Relaxed structures: LaSb

Hydrostatic pressure was applied to LaSb. The atoms and the lattice relaxed at each pressure.

LaSb (Fm-3m), relaxed in r2SCAN (VASP):
{"group": "Fm-3m", "cell": {"a": 6.561}, "sites": [["La", "4a", 0, 0, 0], ["Sb", "4b", 0, 0, 0.5]]}

LaSb (Fm-3m), relaxed in AM05 (VASP):
{"group": "Fm-3m", "cell": {"a": 6.459}, "sites": [["La", "4a", 0, 0, 0], ["Sb", "4b", 0, 0, 0.5]]}

LaSb (Fm-3m), relaxed in TPSS (VASP):
{"group": "Fm-3m", "cell": {"a": 6.533}, "sites": [["La", "4a", 0, 0, 0], ["Sb", "4b", 0, 0, 0.5]]}

LaSb (Fm-3m), at 0.5 GPa, relaxed in r2SCAN (VASP):
{"group": "Fm-3m", "cell": {"a": 6.541}, "sites": [["La", "4a", 0, 0, 0], ["Sb", "4b", 0, 0, 0.5]]}

LaSb (Fm-3m), at 0.5 GPa, relaxed in PBE (Quantum ESPRESSO):
{"group": "Fm-3m", "cell": {"a": 6.528}, "sites": [["La", "4a", 0, 0, 0], ["Sb", "4b", 0, 0, 0.5]]}

LaSb (Fm-3m), at 0.5 GPa, relaxed in AM05 (VASP):
{"group": "Fm-3m", "cell": {"a": 6.44}, "sites": [["La", "4a", 0, 0, 0], ["Sb", "4b", 0, 0, 0.5]]}

LaSb (Fm-3m), at 0.5 GPa, relaxed in TPSS (VASP):
{"group": "Fm-3m", "cell": {"a": 6.513}, "sites": [["La", "4a", 0, 0, 0], ["Sb", "4b", 0, 0, 0.5]]}

LaSb (Fm-3m), at 1 GPa, relaxed in r2SCAN (VASP):
{"group": "Fm-3m", "cell": {"a": 6.522}, "sites": [["La", "4a", 0, 0, 0], ["Sb", "4b", 0, 0, 0.5]]}

LaSb (Fm-3m), at 1 GPa, relaxed in PBE (Quantum ESPRESSO):
{"group": "Fm-3m", "cell": {"a": 6.509}, "sites": [["La", "4a", 0, 0, 0], ["Sb", "4b", 0, 0, 0.5]]}

LaSb (Fm-3m), at 1 GPa, relaxed in AM05 (VASP):
{"group": "Fm-3m", "cell": {"a": 6.422}, "sites": [["La", "4a", 0, 0, 0], ["Sb", "4b", 0, 0, 0.5]]}

LaSb (Fm-3m), at 1 GPa, relaxed in TPSS (VASP):
{"group": "Fm-3m", "cell": {"a": 6.493}, "sites": [["La", "4a", 0, 0, 0], ["Sb", "4b", 0, 0, 0.5]]}

LaSb (Fm-3m), at 2 GPa, relaxed in r2SCAN (VASP):
{"group": "Fm-3m", "cell": {"a": 6.487}, "sites": [["La", "4a", 0, 0, 0], ["Sb", "4b", 0, 0, 0.5]]}

LaSb (Fm-3m), at 2 GPa, relaxed in PBE (Quantum ESPRESSO):
{"group": "Fm-3m", "cell": {"a": 6.472}, "sites": [["La", "4a", 0, 0, 0], ["Sb", "4b", 0, 0, 0.5]]}

LaSb (Fm-3m), at 2 GPa, relaxed in AM05 (VASP):
{"group": "Fm-3m", "cell": {"a": 6.386}, "sites": [["La", "4a", 0, 0, 0], ["Sb", "4b", 0, 0, 0.5]]}

LaSb (Fm-3m), at 2 GPa, relaxed in TPSS (VASP):
{"group": "Fm-3m", "cell": {"a": 6.457}, "sites": [["La", "4a", 0, 0, 0], ["Sb", "4b", 0, 0, 0.5]]}
